Crystal record: MgY3S (Pm-3m)

This crystal was built from MgGd3O (Pm-3m) by replacing Gd by Y, then replacing O by S.

The geometry is from r2SCAN (our DFT code, 500 eV cutoff) under symmetry constraints. Values from the hybrid HSE06 (our DFT code) and PBEsol (our DFT code) follow a separate relaxation.

Computing times, on virtual CPUs of a shared AMD EPYC server
Method | k-points | One run
r2SCAN (our DFT code) | 8×8×8 | 37 s on 1 CPU
r2SCAN (VASP) | 8×8×8 | not given
PBEsol (our DFT code) | 8×8×8 | 25 s on 1 CPU
SCAN (VASP) | 8×8×8 | not given
SCAN+rVV10 (VASP) | 8×8×8 | not given
HSE06 (our DFT code) | 7×7×7 | 32 s on 4 CPUs
One run is the wall time to compute the 5-atom cell from scratch, at fixed geometry with those k-points, plus any analysis of its bands, orbitals and charges, which differs between methods.

A machine-learned potential finds that this structure, once disturbed, distorts and gains at least 50 meV per atom. The formation energy's elemental references include the S8 molecule. HSE06 tends to make a metal's bands too wide and its moments too large, so a GGA is often nearer to measurement. The density of states is a broadened average over interpolated bands, and can be 20% or more from the value at the Fermi level itself.

data_MgY3S
_symmetry_space_group_name_H-M 'Pm-3m'
_symmetry_Int_Tables_number 221
_cell_length_a 5.235
_cell_length_b 5.235
_cell_length_c 5.235
_cell_angle_alpha 90
_cell_angle_beta 90
_cell_angle_gamma 90
loop_
_atom_site_label
_atom_site_fract_x
_atom_site_fract_y
_atom_site_fract_z
S1 0.5 0.5 0.5
Mg1 0 0 0
Y1 0 0.5 0.5

Formation energy (eV/atom): r2SCAN gives −0.880, HSE06 gives −0.864, PBEsol gives −0.800
Volume per atom (Å³): r2SCAN gives 28.69, HSE06 gives 28.49, PBEsol gives 27.72
Bulk modulus (GPa): HSE06 gives 62, PBEsol gives 63
Density of states at E_F (states/eV per atom): r2SCAN gives 0.64, HSE06 gives 0.50, PBEsol gives 0.86
Shear modulus (GPa): HSE06 gives 42, PBEsol gives 39

It has no band gap in r2SCAN, and the states at the Fermi level are mainly Y d. It has none in HSE06 either.

At 0 K, r2SCAN finds no imaginary vibration at the zone centre, though the machine-learned potential MACE-MPA-0 finds it unstable, with imaginary vibration in a supercell of 40 atoms (down to 70i cm⁻¹).